Relaxed structures: TiAs

The crystal structure of TiAs was changed from P63/mmc to zinc blende, rocksalt or NiAs type. The composition was held, and the atoms and the lattice relaxed within each structure's symmetry.

TiAs (P63/mmc), started as P63/mmc, relaxed in PBE (VASP):
{"group": "P6_3/mmc", "cell": {"a": 3.651, "c": 12.096}, "sites": [["As", "2a", 0, 0, 0], ["As", "2d", "1/3", "2/3", 0.75], ["Ti", "4f", "1/3", "2/3", 0.1173]]}

TiAs (F-43m), unstable to distortion according to a learned potential, relaxed in PBE (VASP):
{"group": "F-43m", "cell": {"a": 5.765}, "sites": [["As", "4d", 0.25, 0.25, 0.75], ["Ti", "4a", 0, 0, 0]]}

TiAs (F-43m), unstable to distortion according to a learned potential, relaxed in r2SCAN (VASP):
{"group": "F-43m", "cell": {"a": 5.738}, "sites": [["As", "4d", 0.25, 0.25, 0.75], ["Ti", "4a", 0, 0, 0]]}

TiAs (F-43m), unstable to distortion according to a learned potential, relaxed in LDA (CP2K):
{"group": "F-43m", "cell": {"a": 5.64}, "sites": [["As", "4d", 0.25, 0.25, 0.75], ["Ti", "4a", 0, 0, 0]]}
